Computed properties of Zr2AgNiCu2In2 (P-4m2)

This crystal was built from Zr2PdNiCu2In2 (P-4m2) by replacing Pd by Ag.

Method
Our DFT code relaxed the cell in r2SCAN, with our DFT code's soft PAW datasets, plane waves to 500 eV, Gaussian smearing of 0.1 eV. A copy was also relaxed with PBEsol (our DFT code), the machine-learned potential PET-OMat-S and optPBE-vdW (VASP).

Computing times, on virtual CPUs of a shared AMD EPYC server
Method | k-points | One run
r2SCAN (our DFT code) | 9×9×6 | 1.9 min on 1 CPU
r2SCAN (VASP) | 9×9×6 | not given
PBEsol (our DFT code) | 9×9×6 | 74 s on 1 CPU
optPBE-vdW (VASP) | 9×9×6 | not given
r2SCAN+rVV10 (our DFT code) | 9×9×6 | 1.7 min on 2 CPUs
HSE06 (our DFT code) | 7×7×5 | 2 min on 6 CPUs
HISS (our DFT code) | 7×7×5 | 2 min on 6 CPUs
PET-OMat-S | n/a | under 1 s on 1 CPU
One run is the wall time to compute the 8-atom cell from scratch, at fixed geometry with those k-points, plus any analysis of its bands, orbitals and charges, which differs between methods.

The properties listed below are for a state with no moment on Ni. optPBE-vdW is a nonlocal van der Waals functional whose exchange was fitted to molecular dimers. The density of states is a broadened average over interpolated bands, and can be 20% or more from the value at the Fermi level itself.

Structure
The crystal is tetragonal (P-4m2). Its primitive cell in extended XYZ format, in Å:
8
Lattice="4.5311 0 0 0 4.5311 0 0 0 6.5546" pbc="T T T"
Ni 0 0 0
Cu 2.266 2.266 0
Cu 0 0 3.277
Zr 0 2.266 1.516
Zr 2.266 0 5.039
Ag 2.266 2.266 3.277
In 0 2.266 4.965
In 2.266 0 1.59

Properties
Property | Method and value
Formation energy (eV/atom) | r2SCAN gives −0.293, PBEsol gives −0.297, PET-OMat-S gives −0.261, optPBE-vdW gives −0.249
Volume per atom (Å³) | r2SCAN gives 16.82, PBEsol gives 16.46, PET-OMat-S gives 17.16, optPBE-vdW gives 17.39
Bulk modulus (GPa) | PET-OMat-S gives 116
Density of states at E_F (states/eV per atom) | r2SCAN gives 0.25, PBEsol gives 0.26, optPBE-vdW gives 0.28

It has no band gap in r2SCAN. It has none in HSE06 or HISS either.

Stability
At 0 K, PET-OMat-S finds no imaginary vibration in a supercell of 64 atoms.